Tetragonal LiNiGa6 from first principles

LiNiGa6 was built from CaNiGa6 (P4/mmm) by replacing Ca by Li.

The geometry is from PBEsol (our DFT code, 420 eV cutoff) under symmetry constraints. Values from the hybrid HSE06 (our DFT code) and the machine-learned potential MACE-MPA-0 follow a separate relaxation.

Computing times, on virtual CPUs of a shared AMD EPYC server
Method | k-points | One run
PBEsol (our DFT code) | 9×9×5 | 46 s on 1 CPU
r2SCAN+SOC (VASP) | 9×9×5 | not given
r2SCAN (our DFT code) | 9×9×5 | 29 s on 1 CPU
HSE06 (our DFT code) | 7×7×4 | 40 s on 4 CPUs
MACE-MPA-0 | n/a | under 1 s on 1 CPU
One run is the wall time to compute the 8-atom cell from scratch, at fixed geometry with those k-points, plus any analysis of its bands, orbitals and charges, which differs between methods.

PBEsol: This metal's shear constants change too much with the k-mesh or smearing to give. The properties listed below are for a state with no moment on Ni. HSE06 tends to make a metal's bands too wide and its moments too large, so a GGA is often nearer to measurement. The density of states is a broadened average over interpolated bands, and can be 20% or more from the value at the Fermi level itself.

Property | PBEsol | HSE06 | MACE-MPA-0
Formation energy (eV/atom) | −0.209 | −0.218 | −0.199
Volume per atom (Å³) | 16.93 | 17.17 | 18.04
Bulk modulus (GPa) | 63 | 68 | 56
Density of states at E_F (states/eV per atom) | 0.31 | 0.22 | n/a
Highest phonon at Γ (cm⁻¹) | 256 | 247 | 240

It has no band gap in PBEsol. It has none in HSE06 either.

At 0 K, PBEsol finds no imaginary vibration at the zone centre, though MACE-MPA-0 finds it unstable, with imaginary vibration at the zone centre (down to 68i cm⁻¹).

The crystal is tetragonal (P4/mmm). Its primitive cell in JSON:
{"lattice_angstrom": [[3.9706, 0.0, 0.0], [0.0, 3.9706, 0.0], [0.0, 0.0, 8.5929]], "species": ["Li", "Ni", "Ga", "Ga", "Ga", "Ga", "Ga", "Ga"], "fractional": [[0.0, 0.0, 0.0], [0.0, 0.0, 0.5], [0.5, 0.5, 0.1406], [0.5, 0.5, 0.8594], [0.0, 0.5, 0.337], [0.0, 0.5, 0.663], [0.5, 0.0, 0.337], [0.5, 0.0, 0.663]]}